Relaxed structures: NiZnAl4

In NiZnAl4, a fraction x of the Ni atoms was replaced by Cu. Every composition used one cell of 12 atoms with 2 of these sites, and the atoms and the lattice relaxed.

CuZnAl4 (I422), relaxed in PBEsol (VASP):
{"group": "I422", "cell": {"a": 6.089, "c": 4.911}, "sites": [["Al", "8j", 0.1553, 0.3447, 0.25], ["Cu", "2b", 0, 0, 0.5], ["Zn", "2a", 0, 0, 0]]}
